Relaxed structures: C

A uniaxial stress strained pure C along [001]. Positive strain is tensile. The atoms and the rest of the lattice relaxed, so that the only stress is the imposed one.

C (Fd-3m), relaxed in PBE+D2 (Quantum ESPRESSO):
{"group": "Fd-3m", "origin": 2, "cell": {"a": 3.563}, "sites": [["C", "8a", 0.125, 0.125, 0.125]]}

C (Fd-3m), -0.8% uniaxial strain along [001], relaxed in PBE+D2 (Quantum ESPRESSO):
{"group": "I4_1/amd", "origin": 2, "cell": {"a": 2.522, "c": 3.535}, "sites": [["C", "4b", 0, 0.25, 0.375]]}

C (Fd-3m), -0.8% uniaxial strain along [001], relaxed in PBE+D4 (CP2K):
{"group": "I4_1/amd", "origin": 2, "cell": {"a": 2.521, "c": 3.534}, "sites": [["C", "4b", 0, 0.25, 0.375]]}

C (Fd-3m), +0.8% uniaxial strain along [001], relaxed in PBE+D2 (Quantum ESPRESSO):
{"group": "I4_1/amd", "origin": 2, "cell": {"a": 2.517, "c": 3.592}, "sites": [["C", "4b", 0, 0.25, 0.375]]}

C (Fd-3m), +0.8% uniaxial strain along [001], relaxed in PBE+D4 (CP2K):
{"group": "I4_1/amd", "origin": 2, "cell": {"a": 2.517, "c": 3.591}, "sites": [["C", "4b", 0, 0.25, 0.375]]}

C (Fd-3m), +1.6% uniaxial strain along [001], relaxed in PBE+D2 (Quantum ESPRESSO):
{"group": "I4_1/amd", "origin": 2, "cell": {"a": 2.516, "c": 3.62}, "sites": [["C", "4b", 0, 0.25, 0.375]]}

C (Fd-3m), +1.6% uniaxial strain along [001], relaxed in PBE+D4 (CP2K):
{"group": "I4_1/amd", "origin": 2, "cell": {"a": 2.515, "c": 3.62}, "sites": [["C", "4b", 0, 0.25, 0.375]]}

C (Fd-3m), +1.6% uniaxial strain along [001], other dimensions held, relaxed in PBE+D2 (Quantum ESPRESSO):
{"group": "I4_1/amd", "origin": 2, "cell": {"a": 2.519, "c": 3.62}, "sites": [["C", "4b", 0, 0.25, 0.375]]}

C (Fd-3m), +1.6% uniaxial strain along [001], other dimensions held, relaxed in PBE+D4 (CP2K):
{"group": "I4_1/amd", "origin": 2, "cell": {"a": 2.519, "c": 3.62}, "sites": [["C", "4b", 0, 0.25, 0.375]]}
